Relaxed structures: ScHf3

The outermost plane of Hf on both faces of a (0001) film of ScHf3 was replaced by Zr, Cd or Ta. The film has 16 atoms in its cell. They relaxed, at the in-plane lattice that an earlier step gave it.

A (0001) film of ScHf3, about 10 Å thick, relaxed in PBE (GPAW):
16
Lattice="6.447 0 0 -3.2235 5.5832 0 0 0 20.5766" pbc="T T F"
Sc 0 3.722 6.431
Hf 1.64 0.947 6.616
Hf 4.807 0.947 6.616
Hf 3.223 3.689 6.616
Hf 0 1.87 8.918
Hf -1.604 4.648 8.918
Hf 1.604 4.648 8.918
Sc 3.223 1.861 9.046
Sc 0 3.722 11.531
Hf 1.62 0.935 11.659
Hf 4.827 0.935 11.659
Hf 3.223 3.713 11.659
Hf 0 1.894 13.961
Hf -1.583 4.636 13.961
Hf 1.583 4.636 13.961
Sc 3.223 1.861 14.146

A (0001) film of ScHf3, about 10 Å thick, with Zr for the outermost Hf, relaxed in PBE (GPAW):
16
Lattice="6.447 0 0 -3.2235 5.5832 0 0 0 20.7148" pbc="T T F"
Sc 0 3.722 6.485
Zr 1.651 0.953 6.676
Zr 4.796 0.953 6.676
Zr 3.223 3.677 6.676
Hf 0 1.875 8.985
Hf -1.6 4.646 8.985
Hf 1.6 4.646 8.985
Sc 3.223 1.861 9.141
Sc 0 3.722 11.574
Hf 1.624 0.938 11.73
Hf 4.823 0.938 11.73
Hf 3.223 3.708 11.73
Zr 0 1.906 14.039
Zr -1.572 4.63 14.039
Zr 1.572 4.63 14.039
Sc 3.223 1.861 14.23

A (0001) film of ScHf3, about 10 Å thick, with Cd for the outermost Hf, relaxed in PBE (GPAW):
16
Lattice="6.447 0 0 -3.2235 5.5832 0 0 0 20.7148" pbc="T T F"
Cd 1.517 0.876 6.562
Cd 4.93 0.876 6.562
Cd 3.223 3.831 6.562
Sc 0 3.722 6.713
Sc 3.223 1.861 8.848
Hf 0 1.998 9.266
Hf -1.493 4.584 9.266
Hf 1.493 4.584 9.266
Hf 1.73 0.999 11.449
Hf 4.717 0.999 11.449
Hf 3.223 3.585 11.449
Sc 0 3.722 11.867
Sc 3.223 1.861 14.002
Cd 0 1.752 14.153
Cd -1.706 4.707 14.153
Cd 1.706 4.707 14.153

A (0001) film of ScHf3, about 10 Å thick, with Ta for the outermost Hf, relaxed in PBE (GPAW):
16
Lattice="6.447 0 0 -3.2235 5.5832 0 0 0 20.7148" pbc="T T F"
Sc 0 3.722 6.265
Ta 1.825 1.054 6.836
Ta 4.622 1.054 6.836
Ta 3.223 3.475 6.836
Hf 0 1.885 8.869
Hf -1.591 4.641 8.869
Hf 1.591 4.641 8.869
Sc 3.223 1.861 9.303
Sc 0 3.722 11.412
Hf 1.632 0.942 11.846
Hf 4.815 0.942 11.846
Hf 3.223 3.699 11.846
Ta 0 2.108 13.879
Ta -1.398 4.529 13.879
Ta 1.398 4.529 13.879
Sc 3.223 1.861 14.45
